Relaxed structures: RbLiO

Films of RbLiO with (11-20) faces were cut to different thicknesses. Each has the bulk's composition, and bare surfaces. Indices refer to the conventional cell of the ordered crystal (P63/mmc). The in-plane lattice was held at the bulk's, and all atoms relaxed.

The (11-20) surface of RbLiO (P63/mmc), 3.4 Å film, relaxed in LDA (VASP):
12
Lattice="8.5262 0 0 0 5.908 0 0 0 14.7055" pbc="T T F"
Rb 0 2.954 5.098
Rb 4.263 2.954 5.098
O 6.395 2.762 6.416
O 2.132 3.146 6.416
Li 6.395 1.246 7.287
Li 2.132 4.662 7.287
Li 2.132 1.708 7.419
Li 6.395 4.2 7.419
O 2.132 0.192 8.29
O 6.395 5.716 8.29
Rb 0 0 9.608
Rb 4.263 0 9.608

The (11-20) surface of RbLiO (P63/mmc), 5.1 Å film, relaxed in LDA (VASP):
18
Lattice="8.5262 0 0 0 5.908 0 0 0 16.411" pbc="T T F"
Rb 0 2.954 6.077
Rb 4.263 2.954 6.077
O 6.395 1.266 6.623
O 2.132 4.642 6.623
Li 2.132 0.454 6.826
Li 6.395 5.454 6.826
Rb 0 0 8.205
Rb 4.263 0 8.205
O 2.132 1.712 8.205
Li 6.395 2.274 8.205
Li 2.132 3.634 8.205
O 6.395 4.196 8.205
Li 2.132 0.454 9.585
Li 6.395 5.454 9.585
O 6.395 1.266 9.788
O 2.132 4.642 9.788
Rb 0 2.954 10.334
Rb 4.263 2.954 10.334

The (11-20) surface of RbLiO (P63/mmc), 6.8 Å film, relaxed in LDA (VASP):
24
Lattice="8.5262 0 0 0 5.908 0 0 0 18.1165" pbc="T T F"
Rb 0 2.954 4.778
Rb 4.263 2.954 4.778
O 6.395 2.017 5.905
O 2.132 3.891 5.905
Li 6.395 0.407 6.601
Li 2.132 5.501 6.601
Li 2.132 2.544 6.997
Li 6.395 3.364 6.997
O 2.132 0.982 7.711
O 6.395 4.926 7.711
Rb 0 0 8.936
Rb 4.263 0 8.936
Rb 0 2.954 9.181
Rb 4.263 2.954 9.181
O 6.395 1.972 10.406
O 2.132 3.936 10.406
Li 6.395 0.41 11.119
Li 2.132 5.498 11.119
Li 2.132 2.547 11.515
Li 6.395 3.361 11.515
O 2.132 0.937 12.212
O 6.395 4.971 12.212
Rb 0 0 13.338
Rb 4.263 0 13.338
